Computed properties of PuSi (Fm-3m)

This crystal was derived from PuSi (Pnma) by relaxing it anew from the rocksalt structure.

How was it computed?
PBEsol: plane-wave DFT (our DFT code), gave the structure
PBEsol+SOC: plane-wave DFT (VASP), at the PBEsol geometry

Computing times, on virtual CPUs of a shared AMD EPYC server
Method | k-points | One run
PBEsol (our DFT code) | 9×9×9 | 11 s on 1 CPU
PBEsol+SOC (VASP) | 9×9×9 | not given
r2SCAN (VASP) | 9×9×9 | not given
HSE06 (our DFT code) | 7×7×7 | 45 s on 4 CPUs
HISS (our DFT code) | 7×7×7 | 45 s on 8 CPUs
One run is the wall time to compute the 2-atom cell from scratch, at fixed geometry with those k-points, plus any analysis of its bands, orbitals and charges, which differs between methods.

A machine-learned potential finds that this structure, once disturbed, distorts and gains at least 400 meV per atom. In compounds of U, Np and Pu the orbital moment opposes the spin and is usually the larger, so a spin moment doesn't compare with a measured moment. Several 5f metals to which DFT gives moments, such as δ-Pu and UAl2, really have no magnetic order. Spin-orbit coupling is strong in a 5f shell, and a method leaves it out unless its name or settings say otherwise. Spin-orbit coupling splits 5f bands by about 1 eV, so the gaps, masses and densities of states of a method without it are rough. Energies that count from Pu use its fcc form with parallel spins, and not the stable α phase. PBEsol: Without a Hubbard U, the 5f levels lie too near the Fermi level, and PBEsol's volumes for magnetic 5f compounds are typically 4 to 5% below the measured ones. PBEsol+SOC: Without a Hubbard U, the 5f levels lie too near the Fermi level. The density of states is a broadened average over interpolated bands, and can be 20% or more from the value at the Fermi level itself. Bulk PuSi (rocksalt) was computed with parallel spins. At its relaxed geometry under PBEsol, the lower of two antiparallel starts ends about 160 meV per magnetic atom lower, so the moment, gap and stability given are not the ground state's.

Where are the atoms?
data_PuSi
_symmetry_space_group_name_H-M 'Fm-3m'
_symmetry_Int_Tables_number 225
_cell_length_a 5.698
_cell_length_b 5.698
_cell_length_c 5.698
_cell_angle_alpha 90
_cell_angle_beta 90
_cell_angle_gamma 90
loop_
_atom_site_label
_atom_site_fract_x
_atom_site_fract_y
_atom_site_fract_z
Pu1 0 0 0
Si1 0 0 0.5

What does the calculation predict?
Property | PBEsol | PBEsol+SOC
Formation energy (eV/atom) | −0.127 | n/a
Spin moment per atom (μB) | 2.41 | 2.12
Volume per atom (Å³) | 23.13 | n/a
Density of states at E_F (states/eV per atom) | 4.25 | 3.31

It has no band gap in PBEsol, and the states at the Fermi level are mainly Pu f. GAM in the program VASP disagrees on the formation energy, giving 0.433 eV/atom. The hybrid HISS in our DFT code disagrees on the volume per atom, giving 26.07 Å³. The machine-learned potential SevenNet-0 has no result, as it shrinks the cell's volume by over 3%, and such a cell with this element isn't given.

What is known of its stability?
At 0 K, PBEsol finds almost no stiffness against one strain, though LDA in the program VASP finds no imaginary vibration at the zone centre. In PBEsol another structure, of space group Pnma, lies 478 meV/atom lower.